Relaxed structures: CoCuAl4

One point defect at a time was put into CoCuAl4: Cu-on-Al antisite (next to 6 Al, 3 Co and 3 Cu); Al vacancy (next to 12 Al); Co vacancy. The perfect cell has 24 atoms. Its lattice was held, and the atoms relaxed.

CoCuAl4 (P3m1), spin-polarized, relaxed in r2SCAN (our DFT code):
{"group": "P3m1", "cell": {"a": 2.773, "c": 12.416}, "sites": [["Al", "1a", 0, 0, 0.5041], ["Al", "1a", 0, 0, 0.9898], ["Al", "1b", "1/3", "2/3", 0.6913], ["Al", "1c", "2/3", "1/3", 0.3184], ["Co", "1c", "2/3", "1/3", 0.8396], ["Cu", "1b", "1/3", "2/3", 0.1568]]}

A neutral Cu-on-Al antisite (next to 6 Al, 3 Co and 3 Cu) in CoCuAl4 (P3m1), 24-atom cell, spin-polarized, relaxed in r2SCAN (our DFT code):
{"group": "P3m1", "cell": {"a": 5.547, "c": 12.416}, "sites": [["Al", "1a", 0, 0, 0.3004], ["Al", "1b", "1/3", "2/3", 0.4972], ["Al", "1c", "2/3", "1/3", 0.6812], ["Al", "3d", 0.1667, 0.3335, 0.6829], ["Al", "3d", 0.3313, 0.1656, 0.4964], ["Al", "3d", 0.336, 0.168, 0.0125], ["Al", "3d", 0.5008, 0.0016, 0.3107], ["Co", "1c", "2/3", "1/3", 0.1624], ["Co", "3d", 0.1796, 0.3592, 0.1602], ["Cu", "1a", 0, 0, 0.847], ["Cu", "1b", "1/3", "2/3", 0.9961], ["Cu", "3d", 0.5031, 0.0063, 0.8425]]}

A neutral Cu-on-Al antisite (next to 6 Al, 3 Co and 3 Cu) in CoCuAl4 (P3m1), 24-atom cell, spin-polarized, relaxed in PBEsol (Quantum ESPRESSO):
{"group": "P3m1", "cell": {"a": 5.551, "c": 12.35}, "sites": [["Al", "1a", 0, 0, 0.4968], ["Al", "1b", "1/3", "2/3", 0.6827], ["Al", "1c", "2/3", "1/3", 0.2991], ["Al", "3d", 0.001, 0.5005, 0.0126], ["Al", "3d", 0.1672, 0.3344, 0.3087], ["Al", "3d", 0.3332, 0.1666, 0.6842], ["Al", "3d", 0.501, 0.002, 0.4958], ["Co", "1b", "1/3", "2/3", 0.1608], ["Co", "3d", 0.3134, 0.1567, 0.1596], ["Cu", "1a", 0, 0, 0.9984], ["Cu", "1c", "2/3", "1/3", 0.8475], ["Cu", "3d", 0.1694, 0.3389, 0.844]]}

A neutral Al vacancy (next to 12 Al) in CoCuAl4 (P3m1), 24-atom cell, spin-polarized, relaxed in r2SCAN (our DFT code):
{"group": "P3m1", "cell": {"a": 5.547, "c": 12.416}, "sites": [["Al", "1a", 0, 0, 0.0108], ["Al", "1b", "1/3", "2/3", 0.6801], ["Al", "1c", "2/3", "1/3", 0.3114], ["Al", "3d", 0.0012, 0.5006, 0.4964], ["Al", "3d", 0.1673, 0.3345, 0.312], ["Al", "3d", 0.3298, 0.1649, 0.6773], ["Al", "3d", 0.5002, 0.0004, 0.0103], ["Co", "1b", "1/3", "2/3", 0.162], ["Co", "3d", 0.3339, 0.167, 0.1618], ["Cu", "1c", "2/3", "1/3", 0.8393], ["Cu", "3d", 0.1669, 0.3338, 0.8425]]}

A neutral Al vacancy (next to 12 Al) in CoCuAl4 (P3m1), 24-atom cell, spin-polarized, relaxed in PBEsol (Quantum ESPRESSO):
{"group": "P3m1", "cell": {"a": 5.551, "c": 12.35}, "sites": [["Al", "1a", 0, 0, 0.0118], ["Al", "1b", "1/3", "2/3", 0.6818], ["Al", "1c", "2/3", "1/3", 0.3092], ["Al", "3d", 0.001, 0.5005, 0.4959], ["Al", "3d", 0.1669, 0.3339, 0.3103], ["Al", "3d", 0.3289, 0.1644, 0.6778], ["Al", "3d", 0.5001, 0.0002, 0.0111], ["Co", "1b", "1/3", "2/3", 0.1617], ["Co", "3d", 0.334, 0.167, 0.1614], ["Cu", "1c", "2/3", "1/3", 0.8399], ["Cu", "3d", 0.1666, 0.3332, 0.8436]]}

A neutral Co vacancy in CoCuAl4 (P3m1), 24-atom cell, spin-polarized, relaxed in r2SCAN (our DFT code) (doubtful: the result may have an error that comes from the set-up or the analysis):
{"group": "P3m1", "cell": {"a": 5.547, "c": 12.416}, "sites": [["Al", "1a", 0, 0, 0.6838], ["Al", "1b", "1/3", "2/3", 0.3056], ["Al", "1c", "2/3", "1/3", 0.0155], ["Al", "1c", "2/3", "1/3", 0.4932], ["Al", "3d", 0.0003, 0.5001, 0.682], ["Al", "3d", 0.1658, 0.3316, 0.4944], ["Al", "3d", 0.168, 0.336, 0.0152], ["Al", "3d", 0.328, 0.164, 0.3008], ["Co", "3d", 0.0025, 0.5013, 0.1604], ["Cu", "1b", "1/3", "2/3", 0.8449], ["Cu", "3d", 0.3342, 0.1671, 0.8464]]}

A neutral Co vacancy in CoCuAl4 (P3m1), 24-atom cell, spin-polarized, relaxed in PBEsol (Quantum ESPRESSO) (doubtful: the result may have an error that comes from the set-up or the analysis):
{"group": "P3m1", "cell": {"a": 5.551, "c": 12.35}, "sites": [["Al", "1a", 0, 0, 0.0147], ["Al", "1a", 0, 0, 0.4929], ["Al", "1b", "1/3", "2/3", 0.6854], ["Al", "1c", "2/3", "1/3", 0.3053], ["Al", "3d", 0.0018, 0.5009, 0.4945], ["Al", "3d", 0.1703, 0.3406, 0.2994], ["Al", "3d", 0.3335, 0.1667, 0.6832], ["Al", "3d", 0.5007, 0.0013, 0.0147], ["Co", "3d", 0.3357, 0.1678, 0.1599], ["Cu", "1c", "2/3", "1/3", 0.8455], ["Cu", "3d", 0.1662, 0.3323, 0.8472]]}
